Relaxed structures: Li2AgAl

Films of Li2AgAl with (110) faces were cut to different thicknesses. Each has the bulk's composition, and bare surfaces. The in-plane lattice was held at the bulk's, and all atoms relaxed.

The (110) surface of Li2AgAl (F-43m), 4.4 Å film, relaxed in PBEsol (GPAW):
8
Lattice="6.2454 0 0 0 4.4161 0 0 0 15.2087" pbc="T T F"
Li 0.24 2.208 6.152
Li 4.461 0 6.297
Al 2.928 2.208 6.653
Ag 1.739 0 6.967
Ag 4.862 2.208 8.242
Al 6.051 0 8.556
Li 1.338 2.208 8.912
Li 3.362 0 9.057

The (110) surface of Li2AgAl (F-43m), 6.6 Å film, relaxed in PBEsol (GPAW):
12
Lattice="6.2454 0 0 0 4.4161 0 0 0 17.4175" pbc="T T F"
Li 4.631 0 6.274
Li 0.058 2.208 6.469
Al 3.066 2.208 6.641
Ag 1.661 0 6.748
Li 3.274 0 8.709
Al 6.117 0 8.709
Li 1.409 2.208 8.709
Ag 4.719 2.208 8.709
Ag 1.661 0 10.67
Al 3.066 2.208 10.776
Li 0.058 2.208 10.949
Li 4.631 0 11.144

The (110) surface of Li2AgAl (F-43m), 8.8 Å film, relaxed in PBEsol (GPAW):
16
Lattice="6.2454 0 0 0 4.4161 0 0 0 19.6262" pbc="T T F"
Li 0.102 2.208 6.442
Li 4.586 0 6.47
Al 3.014 2.208 6.518
Ag 1.712 0 6.716
Ag 4.661 2.208 8.607
Al 6.223 0 8.704
Li 1.548 2.208 8.721
Li 3.135 0 8.861
Li 0.012 2.208 10.765
Li 4.671 0 10.906
Al 3.101 2.208 10.923
Ag 1.538 0 11.019
Ag 4.835 2.208 12.911
Al 6.136 0 13.109
Li 3.225 0 13.184
Li 1.464 2.208 13.156

The (110) surface of Li2AgAl (F-43m), 11.0 Å film, relaxed in PBEsol (GPAW):
20
Lattice="6.2454 0 0 0 4.4161 0 0 0 21.8349" pbc="T T F"
Li 4.589 0 6.408
Li 0.103 2.208 6.463
Al 3.027 2.208 6.64
Ag 1.698 0 6.73
Al 6.192 0 8.645
Ag 4.7 2.208 8.673
Li 3.172 0 8.848
Li 1.488 2.208 8.824
Ag 1.496 0 10.917
Li 4.779 0 10.917
Al 3.171 2.208 10.917
Li 6.189 2.208 10.917
Li 3.172 0 12.987
Li 1.488 2.208 13.011
Al 6.192 0 13.19
Ag 4.7 2.208 13.162
Ag 1.698 0 15.105
Al 3.027 2.208 15.195
Li 4.589 0 15.427
Li 0.103 2.208 15.372
